Relaxed structures: PdAu2Sn4

Films of PdAu2Sn4 were cut with (010) or (110) faces. Each has the bulk's composition, and bare surfaces. Indices refer to the conventional cell of the ordered crystal (C2/m). The in-plane lattice was held at the bulk's, and all atoms relaxed.

PdAu2Sn4 (C2/m), relaxed in PBEsol:
{"group": "C2/m", "cell": {"a": 12.876, "b": 4.17, "c": 6.852, "beta": 120.87}, "sites": [["Au", "4i", 0.2425, 0.5, 0.7255], ["Pd", "2a", 0, 0, 0], ["Sn", "4i", 0.104, 0, 0.4583], ["Sn", "4i", 0.1227, 0.5, 0.9604]]}

The (010) surface of PdAu2Sn4 (C2/m), 10.4 Å film, relaxed in r2SCAN:
35
Lattice="11.1307 -0.0231 0 -0.1672 6.8892 0 0 0 21.3391" pbc="T T F"
Sn 6.642 1.045 6.429
Sn 4.321 5.821 6.429
Pd 5.482 3.433 6.536
Sn 1.289 1.296 6.582
Sn 9.674 5.57 6.582
Au 8.246 3.303 6.769
Au 2.717 3.563 6.769
Au 8.28 0.153 8.436
Au 2.684 6.714 8.436
Sn 4.342 2.104 8.545
Sn 6.622 4.762 8.545
Pd 0 0 8.637
Sn 9.953 2.431 8.674
Sn 1.011 4.435 8.674
Sn 1.484 1.038 10.67
Sn 6.778 0.987 10.67
Pd 5.482 3.433 10.67
Au 8.281 3.378 10.67
Au 2.682 3.488 10.67
Sn 9.48 5.828 10.67
Sn 4.186 5.88 10.67
Pd 0 0 12.702
Sn 9.953 2.431 12.665
Sn 1.011 4.435 12.665
Sn 4.342 2.104 12.794
Sn 6.622 4.762 12.794
Au 8.28 0.153 12.903
Au 2.684 6.714 12.903
Au 8.246 3.303 14.57
Au 2.717 3.563 14.57
Sn 1.289 1.296 14.757
Pd 5.482 3.433 14.803
Sn 9.674 5.57 14.757
Sn 6.642 1.045 14.91
Sn 4.321 5.821 14.91

The (010) surface of PdAu2Sn4 (C2/m), 10.4 Å film, relaxed in PBEsol:
35
Lattice="11.0515 -0.0001 0 -0.1519 6.8508 0 0 0 21.3391" pbc="T T F"
Sn 6.594 1.048 6.435
Sn 4.306 5.803 6.435
Sn 1.257 1.342 6.638
Pd 5.45 3.425 6.556
Sn 9.642 5.509 6.638
Au 8.184 3.274 6.815
Au 2.716 3.576 6.815
Au 8.23 0.183 8.429
Au 2.67 6.668 8.429
Sn 4.321 2.086 8.564
Sn 6.578 4.765 8.564
Pd 0 0 8.662
Sn 9.888 2.441 8.724
Sn 1.012 4.41 8.724
Sn 1.486 1.037 10.67
Sn 6.74 0.985 10.67
Pd 5.45 3.425 10.67
Au 8.202 3.383 10.67
Au 2.697 3.468 10.67
Sn 9.413 5.813 10.67
Sn 4.16 5.866 10.67
Sn 9.888 2.441 12.615
Sn 1.012 4.41 12.615
Pd 0 0 12.678
Sn 4.321 2.086 12.776
Sn 6.578 4.765 12.776
Au 8.23 0.183 12.91
Au 2.67 6.668 12.91
Au 8.184 3.274 14.524
Au 2.716 3.576 14.524
Sn 1.257 1.342 14.701
Sn 9.642 5.509 14.701
Pd 5.45 3.425 14.783
Sn 6.594 1.048 14.904
Sn 4.306 5.803 14.904

The (110) surface of PdAu2Sn4 (C2/m), 11.7 Å film, relaxed in r2SCAN:
21
Lattice="6.8912 0.0135 0 -3.3106 5.9411 0 0 0 23.7464" pbc="T T F"
Sn 5.716 0.298 6.568
Au 3.514 1.7 7.2
Sn 1.256 3.274 7.559
Pd 3.661 4.381 8.03
Sn -0.745 5.36 8.341
Au 0.274 1.113 8.893
Sn 4.817 2.413 9.521
Sn 2.459 4.965 10.343
Au 3.387 0.291 10.87
Sn 1.106 1.897 11.418
Pd 3.575 2.991 11.873
Sn -0.847 4.072 12.329
Au -3.129 5.678 12.877
Sn 4.69 1.017 13.403
Sn 2.333 3.569 14.226
Au -0.016 4.856 14.853
Sn 1.003 0.609 15.405
Pd 3.489 1.602 15.716
Sn -0.998 2.695 16.187
Au 3.636 4.282 16.546
Sn 1.433 5.685 17.179
